Relaxed structures: In6P5As

Biaxial strain was applied to In6P5As in the (001) plane. Positive strain is tensile. The atoms and the rest of the lattice relaxed, so that the only stress is the imposed one.

In6P5As (C222), +1% biaxial strain in the (001) plane, relaxed in PBEsol (Quantum ESPRESSO):
{"group": "C222", "cell": {"a": 5.969, "b": 17.894, "c": 5.845}, "sites": [["As", "2c", 0, 0.5, 0.5], ["In", "4k", 0.25, 0.25, 0.2527], ["In", "8l", 0.2456, 0.0852, 0.7556], ["P", "2a", 0, 0, 0], ["P", "4g", 0, 0.3319, 0], ["P", "4h", 0, 0.1671, 0.5]]}

In6P5As (C222), +2% biaxial strain in the (001) plane, relaxed in PBEsol (Quantum ESPRESSO):
{"group": "C222", "cell": {"a": 6.028, "b": 18.071, "c": 5.775}, "sites": [["As", "2c", 0, 0.5, 0.5], ["In", "4k", 0.25, 0.25, 0.2527], ["In", "8l", 0.2456, 0.0852, 0.7556], ["P", "2a", 0, 0, 0], ["P", "4g", 0, 0.3319, 0], ["P", "4h", 0, 0.1672, 0.5]]}

In6P5As (C222), +3% biaxial strain in the (001) plane, relaxed in PBEsol (Quantum ESPRESSO):
{"group": "C222", "cell": {"a": 6.087, "b": 18.249, "c": 5.705}, "sites": [["As", "2c", 0, 0.5, 0.5], ["In", "4k", 0.25, 0.25, 0.2526], ["In", "8l", 0.2456, 0.0852, 0.7556], ["P", "2a", 0, 0, 0], ["P", "4g", 0, 0.332, 0], ["P", "4h", 0, 0.1672, 0.5]]}

In6P5As (C222), +3% biaxial strain in the (001) plane, other dimensions held, relaxed in PBEsol (Quantum ESPRESSO):
{"group": "C222", "cell": {"a": 6.087, "b": 18.249, "c": 5.91}, "sites": [["As", "2c", 0, 0.5, 0.5], ["In", "4k", 0.25, 0.25, 0.2524], ["In", "8l", 0.2455, 0.0852, 0.7554], ["P", "2a", 0, 0, 0], ["P", "4g", 0, 0.332, 0], ["P", "4h", 0, 0.1672, 0.5]]}
